Relaxed structures: MnFeNi2

A uniaxial stress strained MnFeNi2 along [100]. Positive strain is tensile. Indices refer to the conventional cell of the ordered crystal (C2/m). The atoms and the rest of the lattice relaxed, so that the only stress is the imposed one.

MnFeNi2 (C2/m), -1% uniaxial strain along [100], spin-polarized, not the ground state, relaxed in PBE (GPAW):
{"group": "C2/m", "cell": {"a": 8.32, "b": 2.501, "c": 4.359, "beta": 99.41}, "sites": [["Fe", "2a", 0, 0, 0], ["Mn", "2d", 0, 0.5, 0.5], ["Ni", "4i", 0.2499, 0.5, 0.2492]]}

MnFeNi2 (C2/m), +1% uniaxial strain along [100], spin-polarized, not the ground state, relaxed in PBE (GPAW):
{"group": "C2/m", "cell": {"a": 8.488, "b": 2.504, "c": 4.334, "beta": 100.25}, "sites": [["Fe", "2a", 0, 0, 0], ["Mn", "2d", 0, 0.5, 0.5], ["Ni", "4i", 0.2499, 0.5, 0.2489]]}

MnFeNi2 (C2/m), +2% uniaxial strain along [100], spin-polarized, not the ground state, relaxed in PBE (GPAW):
{"group": "C2/m", "cell": {"a": 8.573, "b": 2.507, "c": 4.322, "beta": 100.79}, "sites": [["Fe", "2a", 0, 0, 0], ["Mn", "2d", 0, 0.5, 0.5], ["Ni", "4i", 0.2498, 0.5, 0.2488]]}

MnFeNi2 (C2/m), +2% uniaxial strain along [100], other dimensions held, spin-polarized, not the ground state, relaxed in PBE (GPAW):
{"group": "C2/m", "cell": {"a": 8.572, "b": 2.503, "c": 4.348, "beta": 99.99}, "sites": [["Fe", "2a", 0, 0, 0], ["Mn", "2d", 0, 0.5, 0.5], ["Ni", "4i", 0.2497, 0.5, 0.2486]]}
